Relaxed structures: Y2Sc5InN8

One point defect at a time was put into Y2Sc5InN8: N vacancy (next to 1 In, 4 Sc and 1 Y); Sc vacancy (site 1 of 2). The perfect cell has 32 atoms. Its lattice was held, and the atoms relaxed.

Y2Sc5InN8 (P4/mmm), relaxed in r2SCAN (our DFT code):
{"group": "P4/mmm", "cell": {"a": 4.645, "c": 9.216}, "sites": [["In", "1c", 0.5, 0.5, 0], ["N", "2e", 0, 0.5, 0.5], ["N", "2f", 0, 0.5, 0], ["N", "2g", 0, 0, 0.2578], ["N", "2h", 0.5, 0.5, 0.2485], ["Sc", "1b", 0, 0, 0.5], ["Sc", "4i", 0, 0.5, 0.2513], ["Y", "1a", 0, 0, 0], ["Y", "1d", 0.5, 0.5, 0.5]]}

Y2Sc5InN8 (P4/mmm), relaxed in SG4 (VASP):
{"group": "P4/mmm", "cell": {"a": 4.613, "c": 9.165}, "sites": [["In", "1c", 0.5, 0.5, 0], ["N", "2e", 0, 0.5, 0.5], ["N", "2f", 0, 0.5, 0], ["N", "2g", 0, 0, 0.2571], ["N", "2h", 0.5, 0.5, 0.2497], ["Sc", "1b", 0, 0, 0.5], ["Sc", "4i", 0, 0.5, 0.2514], ["Y", "1a", 0, 0, 0], ["Y", "1d", 0.5, 0.5, 0.5]]}

A neutral N vacancy (next to 1 In, 4 Sc and 1 Y) in Y2Sc5InN8 (P4/mmm), 32-atom cell, relaxed in r2SCAN (our DFT code):
{"group": "I4mm", "cell": {"a": 6.569, "c": 18.433}, "sites": [["In", "2a", 0, 0, 0.0031], ["In", "2a", 0, 0, 0.4898], ["N", "2a", 0, 0, 0.1265], ["N", "2a", 0, 0, 0.622], ["N", "2a", 0, 0, 0.8751], ["N", "4b", 0, 0.5, 0.1289], ["N", "4b", 0, 0.5, 0.3721], ["N", "8c", 0.2475, 0.2475, 0.9996], ["N", "8c", 0.2494, 0.2494, 0.2525], ["Sc", "4b", 0, 0.5, 0.2515], ["Sc", "8c", 0.2379, 0.2379, 0.8748], ["Sc", "8c", 0.2484, 0.2484, 0.625], ["Y", "2a", 0, 0, 0.2479], ["Y", "2a", 0, 0, 0.747], ["Y", "4b", 0, 0.5, 0.0002]]}

A neutral N vacancy (next to 1 In, 4 Sc and 1 Y) in Y2Sc5InN8 (P4/mmm), 32-atom cell, relaxed in PBEsol (our DFT code):
{"group": "I4mm", "cell": {"a": 6.525, "c": 18.323}, "sites": [["In", "2a", 0, 0, 0.0031], ["In", "2a", 0, 0, 0.4891], ["N", "2a", 0, 0, 0.1273], ["N", "2a", 0, 0, 0.6223], ["N", "2a", 0, 0, 0.8745], ["N", "4b", 0, 0.5, 0.1288], ["N", "4b", 0, 0.5, 0.3722], ["N", "8c", 0.2477, 0.2477, 0.9995], ["N", "8c", 0.2494, 0.2494, 0.2525], ["Sc", "4b", 0, 0.5, 0.2515], ["Sc", "8c", 0.238, 0.238, 0.8748], ["Sc", "8c", 0.2484, 0.2484, 0.6252], ["Y", "2a", 0, 0, 0.2483], ["Y", "2a", 0, 0, 0.747], ["Y", "4b", 0, 0.5, 0.0002]]}

A neutral N vacancy (next to 1 In, 4 Sc and 1 Y) in Y2Sc5InN8 (P4/mmm), 32-atom cell, relaxed in SG4 (VASP):
{"group": "I4mm", "cell": {"a": 6.524, "c": 18.33}, "sites": [["In", "2a", 0, 0, 0.003], ["In", "2a", 0, 0, 0.49], ["N", "2a", 0, 0, 0.1273], ["N", "2a", 0, 0, 0.6224], ["N", "2a", 0, 0, 0.8745], ["N", "4b", 0, 0.5, 0.1286], ["N", "4b", 0, 0.5, 0.3723], ["N", "8c", 0.2478, 0.2478, 0.9994], ["N", "8c", 0.2494, 0.2494, 0.2523], ["Sc", "4b", 0, 0.5, 0.2514], ["Sc", "8c", 0.2384, 0.2384, 0.8749], ["Sc", "8c", 0.2485, 0.2485, 0.6253], ["Y", "2a", 0, 0, 0.2483], ["Y", "2a", 0, 0, 0.7471], ["Y", "4b", 0, 0.5, 0.0003]]}

A neutral Sc vacancy (site 1 of 2) in Y2Sc5InN8 (P4/mmm), 32-atom cell, spin-polarized, relaxed in r2SCAN (our DFT code):
31
Lattice="-4.645 4.645 0 -4.645 -4.645 0 4.645 0 9.2165" pbc="T T T"
In -6.968 -2.299 0.02
N -4.645 -2.323 0.018
In -6.968 2.299 0.02
N -4.645 2.323 0.018
Y -9.215 0 0.061
Y -4.72 0 0.061
Sc -4.645 -2.323 2.323
N -2.323 -2.171 2.255
Sc -2.323 0 2.32
N -2.323 2.171 2.255
Sc -4.645 2.323 2.323
N -4.482 0 2.41
N -0.163 0 2.41
Y -2.323 -2.382 4.55
Y -2.323 2.382 4.55
N -4.645 -2.323 4.597
Sc -4.662 0 4.597
N -2.323 0 4.629
Sc 0.017 0 4.597
N -4.645 2.323 4.597
N 2.323 0 4.828
Sc -2.323 0 6.835
N -2.323 -2.326 6.918
Sc 0 -2.323 6.897
N -4.642 0 6.855
N -0.003 0 6.855
Sc 2.323 0 6.945
N -2.323 2.326 6.918
Sc 0 2.323 6.897
N -2.323 0 8.964
N 2.323 0 9.188

A neutral Sc vacancy (site 1 of 2) in Y2Sc5InN8 (P4/mmm), 32-atom cell, spin-polarized, relaxed in PBEsol (our DFT code) (doubtful):
31
Lattice="-4.614 4.614 0 -4.614 -4.614 0 4.614 0 9.1614" pbc="T T T"
In -6.921 -2.282 0.026
N -4.614 -2.307 0.017
In -6.921 2.282 0.026
N -4.614 2.307 0.017
Y -9.153 0 0.06
Y -4.689 0 0.06
Sc -4.614 -2.307 2.311
N -2.307 -2.158 2.253
Sc -2.307 0 2.308
N -2.307 2.158 2.253
Sc -4.614 2.307 2.311
N -4.457 0 2.395
N -0.157 0 2.395
Y -2.307 -2.369 4.521
Y -2.307 2.369 4.521
N -4.614 -2.307 4.571
Sc -4.636 0 4.568
N -2.307 0 4.6
Sc 0.022 0 4.568
N -4.614 2.307 4.571
N 2.307 0 4.806
N -4.611 0 6.818
Sc -2.307 0 6.787
N -0.003 0 6.818
N -2.307 -2.308 6.867
Sc 0 -2.307 6.853
Sc 2.307 0 6.899
N -2.307 2.308 6.867
Sc 0 2.307 6.853
N -2.307 0 8.9
N 2.307 0 9.138
